Relaxed structures: ZrTi2PdSi4

In ZrTi2PdSi4, one Pd atom in 4 was replaced by Co or Au. All runs used one cell of 32 atoms, in which the atoms and the lattice relaxed.

ZrTi2PdSi4 (Pm), relaxed in PBE:
{"group": "Pm", "cell": {"a": 5.088, "b": 3.722, "c": 6.656, "beta": 91.2}, "sites": [["Pd", "1b", 0.1177, 0.5, 0.8485], ["Si", "1a", 0.1367, 0, 0.5672], ["Si", "1a", 0.3527, 0, 0.0228], ["Si", "1b", 0.6503, 0.5, 0.9426], ["Si", "1b", 0.8621, 0.5, 0.4531], ["Ti", "1a", 0.6391, 0, 0.6724], ["Ti", "1a", 0.8632, 0, 0.1788], ["Zr", "1b", 0.3782, 0.5, 0.3146]]}

Co substituting for Pd in ZrTi2PdSi4 (Pm), 1 in 4, relaxed in PBE:
32
Lattice="-4.9399 0 6.3538 5.2867 0 6.6157 5.1133 7.4773 0.131" pbc="T T T"
Ti 3.364 3.733 2.207
Si 0.829 3.738 2.78
Si 5.939 7.474 2.903
Si -0.591 1.873 3.514
Si 4.545 5.608 3.621
Zr 2.03 1.865 4.488
Zr 2.061 5.608 4.457
Zr 7.163 5.608 4.615
Ti -0.592 3.758 5.315
Ti 4.535 3.748 5.437
Ti 4.535 7.468 5.437
Si 1.972 3.781 6.432
Si 1.972 7.435 6.432
Si 6.982 3.782 6.59
Si 6.982 7.434 6.59
Si -1.682 1.884 6.796
Si 3.431 1.855 6.927
Si 3.768 5.608 6.994
Si 8.511 5.608 7.078
Pd 0.679 5.608 7.444
Pd 0.698 1.889 7.453
Pd 5.811 1.849 7.584
Co 6.064 5.608 7.859
Ti -1.547 0.008 8.539
Ti 3.537 0.006 8.692
Ti 3.566 3.731 8.67
Si 1.003 0.001 9.265
Si 0.999 3.742 9.257
Si -0.417 1.866 9.999
Si 4.718 5.608 10.081
Zr 2.204 1.874 10.973
Ti 4.695 7.458 11.931

Au substituting for Pd in ZrTi2PdSi4 (Pm), 1 in 4, relaxed in PBE (doubtful: the result may have an error that comes from the set-up or the analysis):
32
Lattice="-4.97 0 6.5207 5.2856 0 6.7619 5.1278 7.4705 0.1206" pbc="T T T"
Pd 0.624 1.849 1.073
Ti 3.385 3.721 2.255
Si 0.816 0.002 2.927
Si 0.83 3.769 2.891
Si -0.59 1.905 3.591
Si 4.516 5.603 3.737
Zr 2.057 1.845 4.611
Zr 2.034 5.603 4.618
Zr 7.195 5.603 4.729
Ti -0.589 0.056 5.397
Ti -0.567 3.727 5.464
Ti 4.539 3.679 5.518
Si -3.203 0.031 6.416
Si 1.925 3.705 6.537
Si 1.986 0.021 6.593
Si 7.114 3.715 6.714
Si -1.608 1.848 6.997
Si 3.52 1.887 7.118
Si 3.254 5.603 7.064
Si 8.628 5.603 7.25
Au 5.623 5.603 7.383
Pd 0.781 1.886 7.714
Pd 0.726 5.603 7.737
Ti 3.543 0.015 8.896
Ti 3.561 3.775 8.884
Ti 3.561 7.431 8.884
Si 0.974 3.733 9.569
Si 6.116 7.436 9.652
Si -0.432 1.831 10.232
Si 4.712 5.603 10.402
Zr 2.215 1.89 11.252
Ti -0.409 0.008 12.105
